Crystal record: VZr2S2Se4 (C2/m)

VZr2S2Se4 was modelled from VSn2S2Se4 (C2/m; itself made from SnSe2 by substitution) by replacing Sn by Zr.

Method
The geometry is from PBE+D3(BJ) (VASP, 500 eV cutoff) under symmetry constraints.

Computing times, on virtual CPUs of a shared server
Method | k-points | One run
PBE+D3(BJ) (VASP) | 8×6×8 | 2.7 min on 16 CPUs
One run is the wall time to compute the 9-atom cell from scratch, at fixed geometry with those k-points, plus any analysis of its bands, orbitals and charges, which differs between methods.

The formation energy's elemental references include the S8 molecule. The density of states is a broadened average over interpolated bands, and can be 20% or more from the value at the Fermi level itself. The spins were started parallel, and another order may lie lower.

Structure
{"space_group": "C2/m (No. 12)", "abc_angstrom": [18.524, 3.569, 5.881], "angles": [90, 90.09, 90], "sites": [["S", "4i", 0.548, 0, 0.2339], ["V", "2a", 0, 0, 0], ["Se", "4i", 0.1029, 0, 0.7171], ["Se", "4i", 0.2216, 0, 0.2749], ["Zr", "4i", 0.6602, 0, 0.0003]]}

Properties
Formation energy (eV/atom): PBE+D3(BJ) gives −1.157
Spin moment per atom (μB): PBE+D3(BJ) gives 0.13
Volume per atom (Å³): PBE+D3(BJ) gives 21.60
Density of states at E_F (states/eV per atom): PBE+D3(BJ) gives 0.53

It has no band gap in PBE+D3(BJ), and the states at the Fermi level are mainly V d.